Computed properties of NiAg2CuSn4 (C2/m)

NiAg2CuSn4 was derived from NiAu2CuSn4 (C2/m; itself made from NiAuSn2 by substitution) by replacing Au by Ag.

r2SCAN: meta-GGA DFT (our DFT code), gave the structure
PBEsol: plane-wave DFT (our DFT code), relaxed for itself
SevenNet-l3i5: machine-learned potential, relaxed for itself

Computing times, on virtual CPUs of a shared AMD EPYC server
Method | k-points | One run
r2SCAN (our DFT code) | 9×9×9 | 2.9 min on 2 CPUs
r2SCAN (VASP) | 9×9×9 | not given
PBEsol (our DFT code) | 9×9×9 | 2.4 min on 1 CPU
r2SCAN (our DFT code, second run) | 9×9×9 | 64 s on 2 CPUs
HSE06 (our DFT code) | 7×7×7 | 72 s on 8 CPUs
HISS (our DFT code) | 7×7×7 | 74 s on 8 CPUs
SevenNet-l3i5 | n/a | under 1 s on 1 CPU
PBEsol+DMFT (w2dynamics) | 8×8×8 | not given
One run is the wall time to compute the 8-atom cell from scratch, at fixed geometry with those k-points, plus any analysis of its bands, orbitals and charges, which differs between methods. DMFT's k-points and times are for primitive cells, which can have fewer atoms, and one run covers its bands and all the iterations of its loop.

The properties listed below are for a state with no moment on Ni. The density of states is a broadened average over interpolated bands, and can be 20% or more from the value at the Fermi level itself.

The crystal is monoclinic (C2/m). Its primitive cell in JSON:
{"lattice_angstrom": [[0.0, 4.1594, 0.0], [2.466, -2.0797, 6.0097], [6.5025, -2.0797, 0.0124]], "species": ["Ni", "Cu", "Sn", "Sn", "Sn", "Sn", "Ag", "Ag"], "fractional": [[0.5, 0.5, 0.5], [0.0, 0.0, 0.0], [0.6042, 0.9278, 0.2807], [0.3958, 0.0722, 0.7193], [0.1007, 0.4423, 0.759], [0.8993, 0.5577, 0.241], [0.247, 0.2518, 0.2422], [0.753, 0.7482, 0.7578]]}

At 0 K, PBEsol finds no imaginary vibration at the zone centre.

Property | r2SCAN | PBEsol | SevenNet-l3i5
Formation energy (eV/atom) | −0.012 | −0.101 | −0.058
Volume per atom (Å³) | 20.30 | 19.80 | 21.30
Bulk modulus (GPa) | n/a | 88 | 63
Density of states at E_F (states/eV per atom) | 0.34 | 0.35 | n/a
Shear modulus (GPa) | n/a | 35 | 16
Debye temperature from elasticity (K) | n/a | 251 | 173

It has no band gap in r2SCAN. It has none in HSE06 or HISS either. Dynamical mean-field theory (PBEsol+DMFT in w2dynamics; U = 8.5 eV and J = 0.93 eV on Ni d) describes the paramagnet at 600 K. Such results depend on U and J. The paramagnet is a Fermi liquid. It has a mass enhancement of 1.0 and no large unscreened d moment.